Relaxed structures: YPo

Films of YPo with (10-10) faces were cut to different thicknesses. Each has the bulk's composition, and bare surfaces. The in-plane lattice was held at the bulk's, and all atoms relaxed.

The (10-10) surface of YPo (Fm-3m), 3.8 Å film, relaxed in r2SCAN:
6
Lattice="4.4804 0 0 0 10.9747 0 0 0 15.5304" pbc="T T F"
Po 2.24 2.653 5.776
Y 2.24 6.867 7.717
Y 2.24 0.45 7.813
Y 0 3.658 7.765
Po 0 9.146 7.765
Po 2.24 4.664 9.755

The (10-10) surface of YPo (Fm-3m), 3.8 Å film, relaxed in PBEsol:
6
Lattice="4.4214 0 0 0 10.8293 0 0 0 15.5304" pbc="T T F"
Po 2.211 2.666 5.77
Y 2.211 6.774 7.745
Y 2.211 0.445 7.785
Y 0 3.61 7.765
Po 0 9.024 7.765
Po 2.211 4.554 9.761

The (10-10) surface of YPo (Fm-3m), 5.1 Å film, relaxed in r2SCAN:
8
Lattice="4.4804 0 0 0 10.9747 0 0 0 16.7956" pbc="T T F"
Po 0 8.768 6.243
Po 2.24 3.41 6.953
Y 2.24 6.619 7.272
Y 2.24 10.466 7.833
Y 0 4.167 8.963
Y 0 8.014 9.524
Po 0 0.248 9.843
Po 2.24 5.865 10.552

The (10-10) surface of YPo (Fm-3m), 5.1 Å film, relaxed in PBEsol:
8
Lattice="4.4214 0 0 0 10.8293 0 0 0 16.7956" pbc="T T F"
Po 0 8.642 6.312
Po 2.211 3.289 6.979
Y 2.211 6.492 7.281
Y 2.211 10.42 7.801
Y 0 4.019 8.995
Y 0 7.948 9.515
Po 0 0.321 9.817
Po 2.211 5.797 10.484

The (10-10) surface of YPo (Fm-3m), 6.3 Å film, relaxed in r2SCAN:
10
Lattice="4.4804 0 0 0 10.9747 0 0 0 18.0608" pbc="T T F"
Po 2.24 1.84 6.453
Y 2.24 7.097 6.572
Po 0 9.092 7.592
Y 0 3.577 7.683
Y 2.24 0 9.03
Po 2.24 5.487 9.03
Y 0 7.397 10.378
Po 0 1.883 10.469
Y 2.24 3.877 11.489
Po 2.24 9.135 11.608

The (10-10) surface of YPo (Fm-3m), 6.3 Å film, relaxed in PBEsol:
10
Lattice="4.4214 0 0 0 10.8293 0 0 0 18.0608" pbc="T T F"
Po 2.211 1.833 6.486
Y 2.211 7.097 6.646
Po 0 9.097 7.5
Y 0 3.436 7.868
Y 2.211 0 9.03
Po 2.211 5.415 9.03
Y 0 7.394 10.193
Po 0 1.733 10.561
Y 2.211 3.732 11.414
Po 2.211 8.996 11.574

The (10-10) surface of YPo (Fm-3m), 7.6 Å film, relaxed in r2SCAN:
12
Lattice="4.4804 0 0 0 10.9747 0 0 0 19.3261" pbc="T T F"
Po 2.24 1.924 6.35
Y 2.24 6.998 6.807
Y 0 3.796 7.413
Po 0 9.065 7.586
Y 2.24 10.929 8.914
Po 2.24 5.34 9.322
Po 0 1.977 10.005
Y 0 7.362 10.413
Po 2.24 9.226 11.74
Y 2.24 3.521 11.914
Y 0 0.318 12.519
Po 0 5.393 12.976

The (10-10) surface of YPo (Fm-3m), 7.6 Å film, relaxed in PBEsol:
12
Lattice="4.4214 0 0 0 10.8293 0 0 0 19.3261" pbc="T T F"
Po 2.211 1.892 6.478
Y 2.211 7.099 6.996
Y 0 3.761 7.48
Po 0 9.162 7.492
Y 2.211 10.7 9.119
Po 2.211 5.233 9.321
Po 0 1.986 10.005
Y 0 7.349 10.207
Y 2.211 3.458 11.846
Po 2.211 8.887 11.834
Y 0 0.121 12.33
Po 0 5.328 12.848
